Relaxed structures: HfNF

In HfNF, one Hf atom in 16 was replaced by Y or Zr. All runs used one cell of 48 atoms, in which the atoms and the lattice relaxed.

Y substituting for Hf in HfNF (F-43m), 1 in 16, spin-polarized, relaxed in PBEsol:
{"group": "I-43m", "cell": {"a": 10.294}, "sites": [["F", "8c", 0.1239, 0.1239, 0.8761], ["F", "24g", 0.1204, 0.3762, 0.6238], ["Hf", "6b", 0, 0, 0.5], ["Hf", "24g", 0.0018, 0.2507, 0.2507], ["N", "8c", 0.1353, 0.1353, 0.1353], ["N", "24g", 0.1251, 0.1251, 0.627], ["Y", "2a", 0, 0, 0]]}

Zr substituting for Hf in HfNF (F-43m), 1 in 16, relaxed in PBEsol:
{"group": "I-43m", "cell": {"a": 10.255}, "sites": [["F", "8c", 0.1255, 0.1255, 0.1255], ["F", "24g", 0.125, 0.125, 0.6251], ["Hf", "6b", 0, 0, 0.5], ["Hf", "24g", 0.0001, 0.2502, 0.2502], ["N", "8c", 0.1255, 0.1255, 0.8745], ["N", "24g", 0.1248, 0.375, 0.625], ["Zr", "2a", 0, 0, 0]]}
